ScIn3Se6 (R3m)

This crystal was derived from ScSb3Se6 (R3m; itself made from BiSb3Te6 by substitution) by replacing Sb by In.

r2SCAN+D3(BJ): meta-GGA DFT (our DFT code), gave the structure
HSE06+D3(BJ): hybrid DFT (VASP), at the r2SCAN+D3(BJ) geometry
rVV10: plane-wave DFT (our DFT code), relaxed for itself

Computing times, on virtual CPUs of a shared AMD EPYC server
Method | k-points | One run
r2SCAN+D3(BJ) (our DFT code) | 7×7×7 | 2.9 min on 1 CPU
rVV10 (our DFT code) | 7×7×7 | 1.9 min on 1 CPU
r2SCAN+rVV10 (VASP) | 7×7×7 | not given
mBEEF (VASP) | 7×7×7 | not given
r2SCAN0 (VASP) | 4×4×4 | not given
HSE06+D3(BJ) (VASP) | 4×4×4 | not given
One run is the wall time to compute the 10-atom cell from scratch, at fixed geometry with those k-points, plus any analysis of its bands, orbitals and charges, which differs between methods.

data_ScIn3Se6
_symmetry_space_group_name_H-M 'R3m'
_symmetry_Int_Tables_number 160
_cell_length_a 3.932
_cell_length_b 3.932
_cell_length_c 56.458
_cell_angle_alpha 90
_cell_angle_beta 90
_cell_angle_gamma 120
loop_
_atom_site_label
_atom_site_fract_x
_atom_site_fract_y
_atom_site_fract_z
Sc1 0 0 0.1991
Se1 0 0 0.6098
Se2 0 0 0.1109
Se3 0 0 0.8886
Se4 0 0 0.3899
Se5 0 0 0
Se6 0 0 0.5013
In1 0 0 0.6993
In2 0 0 0.3001
In3 0 0 0.8011

Band gap (eV): r2SCAN+D3(BJ) gives 0.63, HSE06+D3(BJ) gives 0.94, rVV10 gives 0.12
Formation energy (eV/atom): r2SCAN+D3(BJ) gives −0.974, rVV10 gives −0.741
Volume per atom (Å³): r2SCAN+D3(BJ) gives 25.20, rVV10 gives 26.16
Harmonic-mean electron mass (m_e): r2SCAN+D3(BJ) gives 0.318

In r2SCAN+D3(BJ) the gap is indirect; the valence edge is mainly Se p; the conduction edge is mainly In s and Se p. r2SCAN0 typically makes a semiconductor's gap 0.7 eV too wide. The hybrid r2SCAN0 in the program VASP disagrees on the band gap, giving 1.75 eV.

At 0 K, r2SCAN+D3(BJ) finds it unstable, with imaginary vibration at the zone centre (down to 67i cm⁻¹).